Relaxed structures: GeSi2N4

Hydrostatic pressure was applied to GeSi2N4. The atoms and the lattice relaxed at each pressure.

GeSi2N4 (Pm), relaxed in PBE:
{"group": "Pm", "cell": {"a": 7.807, "b": 2.987, "c": 7.818, "beta": 119.8}, "sites": [["Ge", "1a", 0.7623, 0, 0.1701], ["Ge", "1b", 0.1792, 0.5, 0.4095], ["N", "1a", 0.0291, 0, 0.3351], ["N", "1a", 0.2987, 0, 0.9692], ["N", "1a", 0.6632, 0, 0.3401], ["N", "1a", 0.6677, 0, 0.6975], ["N", "1b", 0.3355, 0.5, 0.2929], ["N", "1b", 0.3409, 0.5, 0.6789], ["N", "1b", 0.6974, 0.5, 0.0178], ["N", "1b", 0.9696, 0.5, 0.6725], ["Si", "1a", 0.4062, 0, 0.2285], ["Si", "1a", 0.8255, 0, 0.5958], ["Si", "1b", 0.2309, 0.5, 0.8275], ["Si", "1b", 0.5936, 0.5, 0.7645]]}

GeSi2N4 (Pm), at 5 GPa, relaxed in PBE:
{"group": "Pm", "cell": {"a": 7.741, "b": 2.967, "c": 7.759, "beta": 119.76}, "sites": [["Ge", "1a", 0.7609, 0, 0.1686], ["Ge", "1b", 0.1779, 0.5, 0.4102], ["N", "1a", 0.0275, 0, 0.3366], ["N", "1a", 0.2997, 0, 0.9704], ["N", "1a", 0.6629, 0, 0.3398], ["N", "1a", 0.6678, 0, 0.6959], ["N", "1b", 0.3345, 0.5, 0.2936], ["N", "1b", 0.3413, 0.5, 0.6793], ["N", "1b", 0.6982, 0.5, 0.0164], ["N", "1b", 0.9708, 0.5, 0.6728], ["Si", "1a", 0.4058, 0, 0.2295], ["Si", "1a", 0.8269, 0, 0.5953], ["Si", "1b", 0.2321, 0.5, 0.8287], ["Si", "1b", 0.5939, 0.5, 0.7628]]}

GeSi2N4 (Pm), at 10 GPa, relaxed in PBE:
{"group": "Pm", "cell": {"a": 7.677, "b": 2.948, "c": 7.707, "beta": 119.72}, "sites": [["Ge", "1a", 0.7595, 0, 0.167], ["Ge", "1b", 0.1766, 0.5, 0.4113], ["N", "1a", 0.0259, 0, 0.3392], ["N", "1a", 0.3006, 0, 0.9714], ["N", "1a", 0.6623, 0, 0.3392], ["N", "1a", 0.6677, 0, 0.6939], ["N", "1b", 0.3327, 0.5, 0.2937], ["N", "1b", 0.3419, 0.5, 0.6799], ["N", "1b", 0.7, 0.5, 0.0152], ["N", "1b", 0.9719, 0.5, 0.6731], ["Si", "1a", 0.405, 0, 0.2304], ["Si", "1a", 0.8282, 0, 0.5944], ["Si", "1b", 0.2332, 0.5, 0.8299], ["Si", "1b", 0.5945, 0.5, 0.7612]]}

GeSi2N4 (Pm), at 20 GPa, relaxed in PBE:
{"group": "Pm", "cell": {"a": 7.538, "b": 2.915, "c": 7.621, "beta": 119.6}, "sites": [["Ge", "1a", 0.4064, 0, 0.1637], ["Ge", "1b", 0.2415, 0.5, 0.4159], ["N", "1a", 0.021, 0, 0.6871], ["N", "1a", 0.3299, 0, 0.3522], ["N", "1a", 0.6701, 0, 0.973], ["N", "1a", 0.677, 0, 0.336], ["N", "1b", 0.3019, 0.5, 0.0136], ["N", "1b", 0.338, 0.5, 0.6832], ["N", "1b", 0.7005, 0.5, 0.6739], ["N", "1b", 0.9663, 0.5, 0.2901], ["Si", "1a", 0.7599, 0, 0.5904], ["Si", "1a", 0.8301, 0, 0.2305], ["Si", "1b", 0.1607, 0.5, 0.7585], ["Si", "1b", 0.5968, 0.5, 0.8321]]}
